Relaxed structures: TaWRu2

Hydrostatic pressure was applied to TaWRu2. The atoms and the lattice relaxed at each pressure.

TaWRu2 (Pmmm), unstable to distortion according to a learned potential, relaxed in PBEsol (VASP):
{"group": "Pmmm", "cell": {"a": 2.891, "b": 3.625, "c": 5.743}, "sites": [["Ru", "2q", 0, 0, 0.2452], ["Ta", "1h", 0.5, 0.5, 0.5], ["W", "1f", 0.5, 0.5, 0]]}

TaWRu2 (Pmmm), at 5 GPa, relaxed in PBEsol (VASP):
{"group": "Pmmm", "cell": {"a": 2.872, "b": 3.611, "c": 5.708}, "sites": [["Ru", "2q", 0, 0, 0.2454], ["Ta", "1h", 0.5, 0.5, 0.5], ["W", "1f", 0.5, 0.5, 0]]}

TaWRu2 (Pmmm), at 10 GPa, relaxed in PBEsol (VASP):
{"group": "Pmmm", "cell": {"a": 2.854, "b": 3.6, "c": 5.674}, "sites": [["Ru", "2q", 0, 0, 0.2455], ["Ta", "1h", 0.5, 0.5, 0.5], ["W", "1f", 0.5, 0.5, 0]]}

TaWRu2 (Pmmm), at 15 GPa, relaxed in PBEsol (VASP):
{"group": "Pmmm", "cell": {"a": 2.835, "b": 3.594, "c": 5.64}, "sites": [["Ru", "2q", 0, 0, 0.2456], ["Ta", "1h", 0.5, 0.5, 0.5], ["W", "1f", 0.5, 0.5, 0]]}

TaWRu2 (Pmmm), at 20 GPa, relaxed in PBEsol (VASP):
{"group": "Pmmm", "cell": {"a": 2.815, "b": 3.593, "c": 5.603}, "sites": [["Ru", "2q", 0, 0, 0.2457], ["Ta", "1h", 0.5, 0.5, 0.5], ["W", "1f", 0.5, 0.5, 0]]}
